Relaxed structures: ZnSnO3

The amount of Sc in ZnSnO3 was varied, by putting it in place of one Sn atom in cells of 40 and 20 atoms. In each cell the atoms and the lattice relaxed.

Sc substituting for Sn in ZnSnO3 (R-3), 12.5% Sc, spin-polarized, relaxed in r2SCAN:
{"group": "R3", "cell": {"a": 10.584, "c": 14.033}, "sites": [["O", "9b", 0.0044, 0.3503, 0.7479], ["O", "9b", 0.0131, 0.8287, 0.0824], ["O", "9b", 0.0151, 0.6801, 0.5866], ["O", "9b", 0.0209, 0.1862, 0.5825], ["O", "9b", 0.1522, 0.1507, 0.7492], ["O", "9b", 0.1539, 0.0051, 0.2517], ["O", "9b", 0.1665, 0.4859, 0.5857], ["O", "9b", 0.1707, 0.6845, 0.0816], ["Sc", "3a", 0, 0, 0.6423], ["Sn", "3a", 0, 0, 0.3498], ["Sn", "9b", 0.0017, 0.5005, 0.65], ["Sn", "9b", 0.0033, 0.5027, 0.3513], ["Zn", "3a", 0, 0, 0.1341], ["Zn", "3a", 0, 0, 0.8555], ["Zn", "9b", 0.0004, 0.4987, 0.8658], ["Zn", "9b", 0.0021, 0.5008, 0.1382]]}

Sc substituting for Sn in ZnSnO3 (R-3), 12.5% Sc, spin-polarized, relaxed in PBEsol:
{"group": "R3", "cell": {"a": 10.594, "c": 13.998}, "sites": [["O", "9b", 0.0038, 0.3503, 0.7487], ["O", "9b", 0.0136, 0.8292, 0.0831], ["O", "9b", 0.0152, 0.6806, 0.5857], ["O", "9b", 0.0209, 0.1855, 0.5821], ["O", "9b", 0.1519, 0.1493, 0.7491], ["O", "9b", 0.1531, 0.0042, 0.2511], ["O", "9b", 0.1671, 0.4855, 0.5851], ["O", "9b", 0.1701, 0.6847, 0.0823], ["Sc", "3a", 0, 0, 0.6423], ["Sn", "3a", 0, 0, 0.3506], ["Sn", "9b", 0.0018, 0.5005, 0.6493], ["Sn", "9b", 0.0039, 0.503, 0.352], ["Zn", "3a", 0, 0, 0.134], ["Zn", "3a", 0, 0, 0.8556], ["Zn", "9b", 0.0018, 0.5009, 0.1382], ["Zn", "9b", 0.1651, 0.3338, 0.1992]]}

Sc substituting for Sn in ZnSnO3 (R-3), 12.5% Sc, spin-polarized, relaxed in r2SCAN+rVV10:
{"group": "R3", "cell": {"a": 10.561, "c": 13.955}, "sites": [["O", "9b", 0.0042, 0.3504, 0.7482], ["O", "9b", 0.0133, 0.8288, 0.0827], ["O", "9b", 0.0153, 0.6803, 0.5863], ["O", "9b", 0.0208, 0.1864, 0.5823], ["O", "9b", 0.1522, 0.1503, 0.7493], ["O", "9b", 0.1536, 0.0048, 0.2515], ["O", "9b", 0.1669, 0.486, 0.5855], ["O", "9b", 0.1705, 0.6845, 0.0819], ["Sc", "3a", 0, 0, 0.6418], ["Sn", "3a", 0, 0, 0.3502], ["Sn", "9b", 0.0017, 0.5005, 0.6495], ["Sn", "9b", 0.0034, 0.5027, 0.3518], ["Zn", "3a", 0, 0, 0.1341], ["Zn", "3a", 0, 0, 0.8554], ["Zn", "9b", 0.0003, 0.4987, 0.8657], ["Zn", "9b", 0.0021, 0.5008, 0.1382]]}

Sc substituting for Sn in ZnSnO3 (R-3), 12.5% Sc, spin-polarized, relaxed in r2SCANh:
{"group": "R3", "cell": {"a": 10.55, "c": 14.008}, "sites": [["O", "9b", 0.0048, 0.3505, 0.7475], ["O", "9b", 0.0127, 0.828, 0.0823], ["O", "9b", 0.0152, 0.6802, 0.5872], ["O", "9b", 0.0208, 0.1866, 0.583], ["O", "9b", 0.1519, 0.1506, 0.7491], ["O", "9b", 0.1542, 0.0056, 0.252], ["O", "9b", 0.1667, 0.4867, 0.586], ["O", "9b", 0.1714, 0.6848, 0.0815], ["Sc", "3a", 0, 0, 0.6415], ["Sn", "3a", 0, 0, 0.3495], ["Sn", "9b", 0.0016, 0.5007, 0.6503], ["Sn", "9b", 0.003, 0.5023, 0.351], ["Zn", "3a", 0, 0, 0.1339], ["Zn", "3a", 0, 0, 0.8549], ["Zn", "9b", 0.0008, 0.499, 0.8655], ["Zn", "9b", 0.0032, 0.501, 0.138]]}

Sc substituting for Sn in ZnSnO3 (R-3), 12.5% Sc, spin-polarized, relaxed in HSE06:
{"group": "R3", "cell": {"a": 10.575, "c": 14.106}, "sites": [["O", "9b", 0.0054, 0.3508, 0.747], ["O", "9b", 0.0121, 0.8273, 0.0819], ["O", "9b", 0.0152, 0.68, 0.5878], ["O", "9b", 0.0209, 0.1861, 0.5835], ["O", "9b", 0.1518, 0.1508, 0.7484], ["O", "9b", 0.1547, 0.0062, 0.2525], ["O", "9b", 0.166, 0.4867, 0.5866], ["O", "9b", 0.1723, 0.6852, 0.0811], ["Sc", "3a", 0, 0, 0.6419], ["Sn", "3a", 0, 0, 0.3488], ["Sn", "9b", 0.0013, 0.5008, 0.6509], ["Sn", "9b", 0.0027, 0.5018, 0.3503], ["Zn", "3a", 0, 0, 0.1331], ["Zn", "3a", 0, 0, 0.8557], ["Zn", "9b", 0.0008, 0.4986, 0.8659], ["Zn", "9b", 0.0041, 0.5012, 0.1377]]}

Sc substituting for Sn in ZnSnO3 (R-3), 25% Sc, spin-polarized, relaxed in r2SCAN:
20
Lattice="-2.643 4.5778 0 2.643 4.5778 0 0 -3.0519 -9.3455" pbc="T T T"
Sn 0 0 -9.069
O -0.786 1.657 -8.181
O 1.601 3.068 -8.181
O -0.815 4.43 -8.181
Zn 0 6.104 -7.456
Zn 0 3.052 -6.69
O 1.037 1.507 -5.811
O -1.857 2.926 -5.811
O 0.819 4.723 -5.811
Sn 0 0 -4.916
Sn 0 6.104 -4.437
O -0.824 1.374 -3.526
O 1.865 3.177 -3.526
O -1.041 4.605 -3.526
Zn 0 3.052 -2.679
Zn 0 0 -1.879
O 0.773 1.686 -1.152
O -1.57 3.066 -1.152
O 0.797 4.404 -1.152
Sc 0 6.104 -0.316

Sc substituting for Sn in ZnSnO3 (R-3), 25% Sc, spin-polarized, relaxed in PBEsol:
20
Lattice="-2.6446 4.5807 0 2.6446 4.5807 0 0 -3.0538 -9.3187" pbc="T T T"
Sn 0 0 -9.037
O -0.79 1.67 -8.157
O 1.593 3.061 -8.157
O -0.803 4.43 -8.157
Zn 0 6.108 -7.436
Zn 0 3.054 -6.674
O 1.042 1.513 -5.806
O -1.855 2.922 -5.806
O 0.813 4.726 -5.806
Sn 0 0 -4.909
Sn 0 6.108 -4.413
O -0.817 1.376 -3.507
O 1.862 3.185 -3.507
O -1.045 4.601 -3.507
Zn 0 3.054 -2.667
Zn 0 0 -1.858
O 0.781 1.687 -1.153
O -1.574 3.061 -1.153
O 0.793 4.413 -1.153
Sc 0 6.108 -0.323

Sc substituting for Sn in ZnSnO3 (R-3), 25% Sc, spin-polarized, relaxed in r2SCAN+rVV10:
20
Lattice="-2.6376 4.5684 0 2.6376 4.5684 0 0 -3.0456 -9.2957" pbc="T T T"
Sn 0 0 -9.016
O -0.785 1.656 -8.134
O 1.596 3.061 -8.134
O -0.811 4.42 -8.134
Zn 0 6.091 -7.417
Zn 0 3.046 -6.655
O 1.037 1.506 -5.784
O -1.851 2.918 -5.784
O 0.815 4.713 -5.784
Sn 0 0 -4.896
Sn 0 6.091 -4.407
O -0.82 1.371 -3.504
O 1.86 3.173 -3.504
O -1.04 4.593 -3.504
Zn 0 3.046 -2.666
Zn 0 0 -1.868
O 0.771 1.682 -1.149
O -1.566 3.06 -1.149
O 0.796 4.395 -1.149
Sc 0 6.091 -0.32
